Crystal record: HgAs2 (Pna21)

This crystal was derived from ZnP2 (Pna21) by replacing P by As, then replacing Zn by Hg.

HSE06: hybrid DFT (VASP), gave the structure
r2SCAN: meta-GGA DFT (VASP), relaxed for itself
MACE-MPA-0: machine-learned potential, relaxed for itself
LAK: meta-GGA DFT (VASP), at the HSE06 geometry

Computing times, on virtual CPUs of a shared Intel Xeon server
Method | k-points | One run
HSE06 (VASP) | 2×3×3 | 7.9 min on 8 CPUs
r2SCAN (VASP) | 3×5×5 | 6 min on 2 CPUs
LAK (VASP) | 3×5×5 | 13 min on 2 CPUs
TASK (VASP) | 3×5×5 | 4.4 min on 2 CPUs
MACE-MPA-0 | n/a | under 1 s on 1 CPU
One run is the wall time to compute the 12-atom cell from scratch, at fixed geometry with those k-points, plus any analysis of its bands, orbitals and charges, which differs between methods. Semilocal runs correct the energies, forces and stresses of HSE06 (VASP) for a coarse k-mesh, and a single run's time leaves them out.

Spin-orbit coupling is left out of the properties listed below, though the crystal holds Hg. The HSE06 k-mesh is coarse, which can put its gap about 0.05 eV off.

The crystal is orthorhombic (Pna21). Its primitive cell in POSCAR format:
HgAs2
1.0
10.3441 0 0
0 5.7473 0
0 0 5.5429
As Hg
8 4
Direct
0.0091 0.2572 0.844
0.9909 0.7428 0.344
0.4909 0.7572 0.344
0.5091 0.2428 0.844
0.1275 0.5689 0.6562
0.8725 0.4311 0.1562
0.3725 0.0689 0.1562
0.6275 0.9311 0.6562
0.1559 0.8795 0.0078
0.8441 0.1205 0.5078
0.3441 0.3795 0.5078
0.6559 0.6205 0.0078

Hg has 4 As at 2.62 to 2.80 Å.

At 0 K, PBEsol in the program VASP finds no imaginary vibration at the zone centre, though MACE-MPA-0 finds a vibration that is very soft or unstable.

Property | HSE06 | r2SCAN | MACE-MPA-0 | LAK
Band gap (eV) | 0.92 | 0.62 | n/a | 0.70
Formation energy (eV/atom) | −0.017 | 0.031 | 0.071 | n/a
Volume per atom (Å³) | 27.46 | 27.63 | 28.88 | n/a
Harmonic-mean electron mass (m_e) | 0.124 | 0.122 | n/a | 0.122
Highest TO phonon at Γ (cm⁻¹) | n/a | n/a | 229 | n/a

In HSE06 the gap is direct. LDA in the program GPAW disagrees on the band gap, giving 0.29 eV. Local-orbital PBEsol in the program GPAW disagrees on the band gap, giving 0.33 eV.